Relaxed structures: Ga2AsSb

The amount of Si in Ga2AsSb was varied, by putting it in place of one Ga atom (next to 3 As and 1 Sb) in cells of 32 and 8 atoms. In each cell the atoms and the lattice relaxed.

Ga2AsSb (R3m), relaxed in TPSS (VASP):
{"group": "R3m", "cell": {"a": 4.209, "c": 41.202}, "sites": [["As", "3a", 0, 0, 0.3101], ["As", "3a", 0, 0, 0.5647], ["Ga", "3a", 0, 0, 0.2498], ["Ga", "3a", 0, 0, 0.5048], ["Ga", "3a", 0, 0, 0.7503], ["Ga", "3a", 0, 0, 0.9953], ["Sb", "3a", 0, 0, 0.0602], ["Sb", "3a", 0, 0, 0.8147]]}

Ga2AsSb (R3m), relaxed in PBE (SIESTA):
{"group": "R3m", "cell": {"a": 4.266, "c": 41.717}, "sites": [["As", "3a", 0, 0, 0.3102], ["As", "3a", 0, 0, 0.5647], ["Ga", "3a", 0, 0, 0.2499], ["Ga", "3a", 0, 0, 0.5047], ["Ga", "3a", 0, 0, 0.7502], ["Ga", "3a", 0, 0, 0.9954], ["Sb", "3a", 0, 0, 0.0602], ["Sb", "3a", 0, 0, 0.8147]]}

Si substituting for Ga (next to 3 As and 1 Sb) in Ga2AsSb (R3m), 6.25% Si, relaxed in PBEsol (VASP):
{"group": "R3m", "cell": {"a": 8.367, "c": 40.652}, "sites": [["As", "3a", 0, 0, 0.3103], ["As", "3a", 0, 0, 0.5657], ["As", "9b", 0.1669, 0.3337, 0.8983], ["As", "9b", 0.1685, 0.337, 0.6441], ["Ga", "3a", 0, 0, 0.2497], ["Ga", "3a", 0, 0, 0.5049], ["Ga", "3a", 0, 0, 0.7505], ["Ga", "9b", 0.002, 0.501, 0.9954], ["Ga", "9b", 0.1669, 0.3337, 0.8381], ["Ga", "9b", 0.167, 0.334, 0.0831], ["Ga", "9b", 0.1677, 0.3355, 0.5831], ["Sb", "3a", 0, 0, 0.0587], ["Sb", "3a", 0, 0, 0.8151], ["Sb", "9b", 0.0007, 0.5003, 0.8146], ["Sb", "9b", 0.1671, 0.3343, 0.3936], ["Si", "3a", 0, 0, 0.9941]]}

Si substituting for Ga (next to 3 As and 1 Sb) in Ga2AsSb (R3m), 6.25% Si, relaxed in PBE (SIESTA):
{"group": "R3m", "cell": {"a": 8.56, "c": 41.588}, "sites": [["As", "3a", 0, 0, 0.4344], ["As", "3a", 0, 0, 0.6898], ["As", "9b", 0.0003, 0.5002, 0.4352], ["As", "9b", 0.005, 0.5025, 0.6892], ["Ga", "3a", 0, 0, 0.2496], ["Ga", "3a", 0, 0, 0.4952], ["Ga", "3a", 0, 0, 0.7504], ["Ga", "9b", 0.0002, 0.5001, 0.4955], ["Ga", "9b", 0.0008, 0.5004, 0.2501], ["Ga", "9b", 0.0025, 0.5013, 0.7503], ["Ga", "9b", 0.1682, 0.3364, 0.3378], ["Sb", "3a", 0, 0, 0.1851], ["Sb", "3a", 0, 0, 0.9411], ["Sb", "9b", 0.0007, 0.5003, 0.9396], ["Sb", "9b", 0.167, 0.334, 0.5187], ["Si", "3a", 0, 0, 0.0054]]}

Si substituting for Ga (next to 3 As and 1 Sb) in Ga2AsSb (R3m), 25% Si, relaxed in PBEsol (VASP):
8
Lattice="-4.2303 0 0 2.1151 -3.6635 0 2.1151 1.2212 13.1386" pbc="T T T"
Si 0 0 0.31
As 0 -2.442 0.754
Ga 0 -2.442 3.229
As -2.115 -1.221 3.925
Ga -2.115 -1.221 6.377
Sb 0 0 7.307
Ga 0 0 9.94
Sb 0 -2.442 10.858

Si substituting for Ga (next to 3 As and 1 Sb) in Ga2AsSb (R3m), 25% Si, relaxed in TPSS (VASP):
8
Lattice="-4.2692 0 0 2.1346 -3.6972 0 2.1346 1.2324 13.2535" pbc="T T T"
Si 0 0 0.304
As 0 -2.465 0.756
Ga 0 -2.465 3.253
As -2.135 -1.232 3.964
Ga -2.135 -1.232 6.439
Sb 0 0 7.373
Ga 0 0 10.031
Sb 0 -2.465 10.952

Si substituting for Ga (next to 3 As and 1 Sb) in Ga2AsSb (R3m), 25% Si, relaxed in PBE (SIESTA):
8
Lattice="-4.3227 0 0 2.1614 -3.7436 0 2.1614 1.2479 13.4975" pbc="T T T"
Si 0 0 0.292
As 0 -2.496 0.781
Ga 0 -2.496 3.319
As -2.161 -1.248 4.052
Ga -2.161 -1.248 6.562
Sb 0 0 7.51
Ga 0 0 10.203
Sb 0 -2.496 11.148
